Relaxed structures: CdZnIn4O8

The amount of N in CdZnIn4O8 was varied, by putting it in place of one O atom (next to 1 Cd and 3 In) in cells of 28 and 14 atoms. In each cell the atoms and the lattice relaxed.

N substituting for O (next to 1 Cd and 3 In) in CdZnIn4O8 (F-43m), 6.25% N, spin-polarized, relaxed in PBEsol (VASP):
28
Lattice="4.5373 3.2084 -3.2084 -4.5405 3.1996 -3.2216 0.0155 6.4295 6.4515" pbc="T T T"
O 1.191 4.888 -3.224
Cd -2.239 6.395 -3.188
O 3.506 3.212 -1.777
In -3.41 3.211 -1.612
In 1.138 6.423 -1.604
O -1.199 3.198 -1.534
O -1.177 9.633 -1.513
N -1.029 6.425 -1.447
O 1.009 1.446 -0.012
In -1.146 1.606 -0.014
O -3.355 4.739 -0.005
In -1.138 4.813 0.005
O 1.034 4.961 0.006
O 1.056 7.859 0.035
In -1.115 8.023 0.03
O -3.344 8.101 0.019
O -1.204 3.222 1.519
O -0.995 6.409 1.486
O -1.177 9.618 1.537
In 1.158 6.411 1.632
Zn 0 3.227 3.227
Cd -2.257 6.431 3.239
O 1.205 7.947 3.235
In 3.411 8.03 3.236
O -3.509 8.194 3.231
Zn 0.017 9.63 3.237
In 1.148 6.429 4.837
O -1.005 6.424 5.002

N substituting for O (next to 1 Cd and 3 In) in CdZnIn4O8 (F-43m), 12.5% N, spin-polarized, relaxed in PBEsol (VASP):
14
Lattice="-4.5392 -3.2097 3.2097 -4.5597 -3.2097 -3.2386 0 -6.4194 0" pbc="T T T"
O -5.578 -9.629 -1.78
O -5.766 -6.419 -1.735
In -3.414 -3.21 -1.619
O -8.067 -11.389 -0.02
Cd -6.799 -9.629 0.014
O -3.36 -8.102 -0.016
O -8.067 -7.869 -0.02
Zn -4.548 -6.419 -0.013
In -1.141 -4.813 -0.008
O -3.36 -4.737 -0.016
In -1.141 -1.606 -0.008
In -3.409 -3.21 1.596
N -5.575 -9.629 1.744
O -5.74 -6.419 1.667
